Relaxed structures: AgCu3

Films of AgCu3 with (110) faces were cut to different thicknesses. Each has the bulk's composition, and bare surfaces. Indices refer to the conventional cell of the ordered crystal (P4/mmm). On the cubic axes of the simpler crystal in which Cu and Ag aren't told apart, (110) is of the type {100}. The in-plane lattice was held at the bulk's, and all atoms relaxed.

AgCu3 (P4/mmm), relaxed in r2SCAN:
{"group": "P4/mmm", "cell": {"a": 2.694, "c": 7.138}, "sites": [["Ag", "1b", 0, 0, 0.5], ["Cu", "1a", 0, 0, 0], ["Cu", "2h", 0.5, 0.5, 0.225]]}

AgCu3 (P4/mmm), relaxed in PBEsol:
{"group": "P4/mmm", "cell": {"a": 2.674, "c": 7.11}, "sites": [["Ag", "1b", 0, 0, 0.5], ["Cu", "1a", 0, 0, 0], ["Cu", "2h", 0.5, 0.5, 0.227]]}

The (110) surface of AgCu3 (P4/mmm), 5.7 Å film, relaxed in r2SCAN:
12
Lattice="7.1499 0 0 0 3.807 0 0 0 16.8094" pbc="T T F"
Ag 3.575 1.903 6.349
Cu 1.62 0 6.62
Cu 5.529 0 6.62
Cu 0 1.903 6.671
Cu 0 0 8.405
Ag 3.575 0 8.405
Cu 1.716 1.903 8.405
Cu 5.434 1.903 8.405
Cu 0 1.903 10.138
Cu 1.62 0 10.189
Cu 5.529 0 10.189
Ag 3.575 1.903 10.46

The (110) surface of AgCu3 (P4/mmm), 5.7 Å film, relaxed in PBEsol:
12
Lattice="7.1073 0 0 0 3.783 0 0 0 16.8094" pbc="T T F"
Ag 3.554 1.892 6.372
Cu 1.623 0 6.624
Cu 5.484 0 6.624
Cu 0 1.892 6.674
Cu 0 0 8.405
Ag 3.554 0 8.405
Cu 1.711 1.892 8.405
Cu 5.396 1.892 8.405
Cu 0 1.892 10.135
Cu 1.623 0 10.186
Cu 5.484 0 10.186
Ag 3.554 1.892 10.437

The (110) surface of AgCu3 (P4/mmm), 7.6 Å film, relaxed in r2SCAN:
16
Lattice="7.1499 0 0 0 3.807 0 0 0 18.714" pbc="T T F"
Ag 3.575 1.903 6.319
Cu 1.577 0 6.64
Cu 5.573 0 6.64
Cu 0 1.903 6.687
Ag 3.575 0 8.341
Cu 1.698 1.903 8.404
Cu 5.452 1.903 8.404
Cu 0 0 8.481
Cu 0 1.903 10.233
Cu 1.698 0 10.31
Cu 5.452 0 10.31
Ag 3.575 1.903 10.373
Cu 0 0 12.027
Cu 1.577 1.903 12.074
Cu 5.573 1.903 12.074
Ag 3.575 0 12.395

The (110) surface of AgCu3 (P4/mmm), 7.6 Å film, relaxed in PBEsol:
16
Lattice="7.1073 0 0 0 3.783 0 0 0 18.714" pbc="T T F"
Ag 3.554 1.892 6.351
Cu 1.584 0 6.646
Cu 5.524 0 6.646
Cu 0 1.892 6.691
Ag 3.554 0 8.353
Cu 1.693 1.892 8.408
Cu 5.414 1.892 8.408
Cu 0 0 8.479
Cu 0 1.892 10.235
Cu 1.693 0 10.306
Cu 5.414 0 10.306
Ag 3.554 1.892 10.361
Cu 0 0 12.023
Cu 1.584 1.892 12.068
Cu 5.524 1.892 12.068
Ag 3.554 0 12.363

The (110) surface of AgCu3 (P4/mmm), 9.5 Å film, relaxed in r2SCAN:
20
Lattice="7.1499 0 0 0 3.807 0 0 0 20.6187" pbc="T T F"
Ag 3.575 1.903 6.321
Cu 1.581 0 6.641
Cu 5.569 0 6.641
Cu 0 1.903 6.68
Ag 3.575 0 8.326
Cu 1.67 1.903 8.418
Cu 5.48 1.903 8.418
Cu 0 0 8.488
Cu 1.666 0 10.309
Cu 5.484 0 10.309
Cu 0 1.903 10.309
Ag 3.575 1.903 10.309
Cu 0 0 12.131
Cu 1.67 1.903 12.201
Cu 5.48 1.903 12.201
Ag 3.575 0 12.293
Cu 0 1.903 13.939
Cu 1.581 0 13.977
Cu 5.569 0 13.977
Ag 3.575 1.903 14.298

The (110) surface of AgCu3 (P4/mmm), 9.5 Å film, relaxed in PBEsol:
20
Lattice="7.1073 0 0 0 3.783 0 0 0 20.6187" pbc="T T F"
Ag 3.554 1.892 6.359
Cu 1.587 0 6.653
Cu 5.52 0 6.653
Cu 0 1.892 6.69
Ag 3.554 0 8.345
Cu 1.669 1.892 8.425
Cu 5.439 1.892 8.425
Cu 0 0 8.49
Cu 1.662 0 10.309
Cu 5.445 0 10.309
Cu 0 1.892 10.309
Ag 3.554 1.892 10.309
Cu 0 0 12.129
Cu 1.669 1.892 12.193
Cu 5.439 1.892 12.193
Ag 3.554 0 12.273
Cu 0 1.892 13.928
Cu 1.587 0 13.966
Cu 5.52 0 13.966
Ag 3.554 1.892 14.26

The (110) surface of AgCu3 (P4/mmm), 11.4 Å film, relaxed in r2SCAN:
24
Lattice="7.1499 0 0 0 3.807 0 0 0 22.5234" pbc="T T F"
Ag 3.575 1.903 6.328
Cu 1.56 0 6.631
Cu 5.59 0 6.631
Cu 0 1.903 6.649
Ag 3.575 0 8.326
Cu 1.662 1.903 8.409
Cu 5.488 1.903 8.409
Cu 0 0 8.481
Cu 1.629 0 10.323
Cu 5.521 0 10.323
Cu 0 1.903 10.307
Ag 3.575 1.903 10.292
Cu 0 0 12.216
Ag 3.575 0 12.231
Cu 1.629 1.903 12.2
Cu 5.521 1.903 12.2
Cu 0 1.903 14.043
Cu 1.662 0 14.114
Cu 5.488 0 14.114
Ag 3.575 1.903 14.197
Cu 0 0 15.874
Cu 1.56 1.903 15.892
Cu 5.59 1.903 15.892
Ag 3.575 0 16.195

The (110) surface of AgCu3 (P4/mmm), 11.4 Å film, relaxed in PBEsol:
24
Lattice="7.1073 0 0 0 3.783 0 0 0 22.5234" pbc="T T F"
Ag 3.554 1.892 6.373
Cu 1.571 0 6.652
Cu 5.537 0 6.652
Cu 0 1.892 6.672
Ag 3.554 0 8.353
Cu 1.662 1.892 8.425
Cu 5.446 1.892 8.425
Cu 0 0 8.49
Cu 1.63 0 10.327
Cu 5.477 0 10.327
Cu 0 1.892 10.314
Ag 3.554 1.892 10.301
Cu 0 0 12.21
Ag 3.554 0 12.223
Cu 1.63 1.892 12.197
Cu 5.477 1.892 12.197
Cu 0 1.892 14.033
Cu 1.662 0 14.098
Cu 5.446 0 14.098
Ag 3.554 1.892 14.17
Cu 0 0 15.851
Cu 1.571 1.892 15.872
Cu 5.537 1.892 15.872
Ag 3.554 0 16.151
